Relaxed structures: CoPd7

One point defect at a time was put into CoPd7: Pd vacancy (next to 12 Pd); H interstitial. The perfect cell has 32 atoms. Its lattice was held, and the atoms relaxed.

A neutral Pd vacancy (next to 12 Pd) in CoPd7 (Fm-3m), 32-atom cell, spin-polarized, relaxed in r2SCAN:
{"group": "Pm-3m", "cell": {"a": 7.766}, "sites": [["Co", "1a", 0, 0, 0], ["Co", "3c", 0, 0.5, 0.5], ["Pd", "3d", 0, 0, 0.5], ["Pd", "12i", 0, 0.2511, 0.2511], ["Pd", "12j", 0.2543, 0.2543, 0.5]]}

A neutral Pd vacancy (next to 12 Pd) in CoPd7 (Fm-3m), 32-atom cell, spin-polarized, relaxed in PBEsol:
{"group": "Pm-3m", "cell": {"a": 7.684}, "sites": [["Co", "1a", 0, 0, 0], ["Co", "3c", 0, 0.5, 0.5], ["Pd", "3d", 0, 0, 0.5], ["Pd", "12i", 0, 0.2513, 0.2513], ["Pd", "12j", 0.2542, 0.2542, 0.5]]}

A neutral H interstitial in CoPd7 (Fm-3m), 32-atom cell, spin-polarized, relaxed in r2SCAN:
{"group": "P4mm", "cell": {"a": 7.766, "c": 7.766}, "sites": [["Co", "1a", 0, 0, 0.9996], ["Co", "1b", 0.5, 0.5, 0.9926], ["Co", "2c", 0, 0.5, 0.4998], ["H", "1b", 0.5, 0.5, 0.2683], ["Pd", "1a", 0, 0, 0.4994], ["Pd", "1b", 0.5, 0.5, 0.5047], ["Pd", "2c", 0, 0.5, 0.9993], ["Pd", "4d", 0.2486, 0.2486, 0.9987], ["Pd", "4d", 0.249, 0.249, 0.5005], ["Pd", "4e", 0, 0.2496, 0.2497], ["Pd", "4e", 0, 0.25, 0.7493], ["Pd", "4f", 0.2476, 0.5, 0.2484], ["Pd", "4f", 0.2492, 0.5, 0.7503]]}

A neutral H interstitial in CoPd7 (Fm-3m), 32-atom cell, spin-polarized, relaxed in PBEsol:
{"group": "P4mm", "cell": {"a": 7.684, "c": 7.684}, "sites": [["Co", "1a", 0, 0, 0], ["Co", "1b", 0.5, 0.5, 0.9936], ["Co", "2c", 0, 0.5, 0.5006], ["H", "1b", 0.5, 0.5, 0.2447], ["Pd", "1a", 0, 0, 0.5006], ["Pd", "1b", 0.5, 0.5, 0.5035], ["Pd", "2c", 0, 0.5, 0.9996], ["Pd", "4d", 0.2489, 0.2489, 0.9994], ["Pd", "4d", 0.2491, 0.2491, 0.5012], ["Pd", "4e", 0, 0.2492, 0.2502], ["Pd", "4e", 0, 0.2501, 0.7501], ["Pd", "4f", 0.2467, 0.5, 0.2502], ["Pd", "4f", 0.2496, 0.5, 0.7507]]}
